Relaxed structures: InGa3Al2N6

In InGa3Al2N6, one In atom in 4 was replaced by Zn, Cd or Pb. All runs used one cell of 48 atoms, in which the atoms and the lattice relaxed.

InGa3Al2N6 (P-4m2), relaxed in PBEsol (VASP):
{"group": "P-4m2", "cell": {"a": 3.206, "c": 13.624}, "sites": [["Al", "2f", 0.5, 0.5, 0.3416], ["Ga", "1d", 0, 0, 0.5], ["Ga", "2e", 0, 0, 0.1831], ["In", "1b", 0.5, 0.5, 0], ["N", "2g", 0, 0.5, 0.2658], ["N", "2g", 0, 0.5, 0.5827], ["N", "2g", 0, 0.5, 0.8978]]}

Zn substituting for In in InGa3Al2N6 (P-4m2), 1 in 4, spin-polarized, relaxed in PBEsol (VASP):
{"group": "I-4m2", "cell": {"a": 6.367, "c": 27.323}, "sites": [["Al", "4e", 0, 0, 0.1706], ["Al", "4e", 0, 0, 0.3302], ["Al", "4f", 0, 0.5, 0.1703], ["Al", "4f", 0, 0.5, 0.6704], ["Ga", "8h", 0.25, 0.25, 0.25], ["Ga", "16j", 0.2475, 0.248, 0.0904], ["In", "2b", 0, 0, 0.5], ["In", "4f", 0, 0.5, 0.5001], ["N", "8i", 0, 0.2388, 0.0488], ["N", "8i", 0, 0.2496, 0.7084], ["N", "8i", 0, 0.2497, 0.8675], ["N", "8i", 0, 0.2502, 0.5509], ["N", "8i", 0, 0.2502, 0.2085], ["N", "8i", 0, 0.2513, 0.3682], ["Zn", "2a", 0, 0, 0]]}

Cd substituting for In in InGa3Al2N6 (P-4m2), 1 in 4, spin-polarized, relaxed in PBEsol (VASP):
{"group": "I-4m2", "cell": {"a": 6.387, "c": 27.495}, "sites": [["Al", "4e", 0, 0, 0.1708], ["Al", "4e", 0, 0, 0.3286], ["Al", "4f", 0, 0.5, 0.1709], ["Al", "4f", 0, 0.5, 0.6711], ["Cd", "2a", 0, 0, 0], ["Ga", "8h", 0.25, 0.25, 0.25], ["Ga", "16j", 0.2491, 0.2492, 0.408], ["In", "2b", 0, 0, 0.5], ["In", "4f", 0, 0.5, 0.5005], ["N", "8i", 0, 0.2485, 0.3664], ["N", "8i", 0, 0.2495, 0.5512], ["N", "8i", 0, 0.2499, 0.2087], ["N", "8i", 0, 0.2504, 0.7089], ["N", "8i", 0, 0.2505, 0.8669], ["N", "8i", 0, 0.2566, 0.0528]]}

Pb substituting for In in InGa3Al2N6 (P-4m2), 1 in 4, spin-polarized, relaxed in PBEsol (VASP):
{"group": "I-4m2", "cell": {"a": 6.432, "c": 27.365}, "sites": [["Al", "4e", 0, 0, 0.171], ["Al", "4e", 0, 0, 0.328], ["Al", "4f", 0, 0.5, 0.1713], ["Al", "4f", 0, 0.5, 0.6713], ["Ga", "8h", 0.25, 0.25, 0.75], ["Ga", "16j", 0.2475, 0.2481, 0.5927], ["In", "2b", 0, 0, 0.5], ["In", "4f", 0, 0.5, 0.5006], ["N", "8i", 0, 0.2483, 0.3658], ["N", "8i", 0, 0.2492, 0.5514], ["N", "8i", 0, 0.2497, 0.2088], ["N", "8i", 0, 0.2505, 0.8667], ["N", "8i", 0, 0.2506, 0.709], ["N", "8i", 0, 0.2613, 0.0534], ["Pb", "2a", 0, 0, 0]]}
